Monoclinic HgSn2ZnS4 from first principles

This crystal was built from CdSn2ZnTe4 (C2/m; itself made from CdSnTe2 by substitution) by replacing Cd by Hg, then replacing Te by S.

Our DFT code relaxed the cell in PBEsol, with our DFT code's soft PAW datasets, plane waves to 420 eV, Gaussian smearing of 0.1 eV. A copy was also relaxed with the hybrid HSE06 (our DFT code), the machine-learned potential SevenNet-l3i5 and r2SCAN (our DFT code).

Computing times, on virtual CPUs of a shared AMD EPYC server
Method | k-points | One run
PBEsol (our DFT code) | 10×10×6 | 2.4 min on 1 CPU
r2SCAN (our DFT code) | 10×10×6 | 2.1 min on 1 CPU
HSE06 (our DFT code) | 10×10×6 | 3.2 min on 16 CPUs
HSE06 (VASP) | 6×6×3 | not given
SevenNet-l3i5 | n/a | under 1 s on 1 CPU
One run is the wall time to compute the 8-atom cell from scratch, at fixed geometry with those k-points, plus any analysis of its bands, orbitals and charges, which differs between methods.

A machine-learned potential finds that this structure, once disturbed, distorts and gains at least 71 meV per atom. Spin-orbit coupling is left out of the properties listed below, though the crystal holds Hg. The formation energy's elemental references include the S8 molecule.

Property | Method and value
Band gap (eV) | PBEsol gives 0.19, HSE06 gives 1.10, r2SCAN gives 0.70
Formation energy (eV/atom) | PBEsol gives −0.391, HSE06 gives −0.375, SevenNet-l3i5 gives −0.335, r2SCAN gives −0.422
Volume per atom (Å³) | PBEsol gives 21.38, HSE06 gives 22.97, SevenNet-l3i5 gives 23.51, r2SCAN gives 22.82
Harmonic-mean electron mass (m_e) | HSE06 gives 0.227, r2SCAN gives 0.229
Harmonic-mean hole mass (m_e) | HSE06 gives 0.33, r2SCAN gives 0.34
Highest TO phonon at Γ (cm⁻¹) | PBEsol gives 353, SevenNet-l3i5 gives 363, r2SCAN gives 391

At 0 K, PBEsol finds it unstable against strain.

The crystal is monoclinic, C2/m (No. 12), with a = 13.476 Å, b = 3.927 Å, c = 6.509 Å, β = 96.6°. Its sites are Zn 2d (0, 1/2, 1/2); Hg 2a (0, 0, 0); Sn 4i (0.7547, 0, 0.244); S 4i (0.1377, 0, 0.393), 4i (0.4121, 0, 0.184). Zn has 6 S at 2.25 to 2.84 Å; Sn has 5 S at 2.62 to 2.95 Å; Hg has 6 S at 2.65 to 2.98 Å.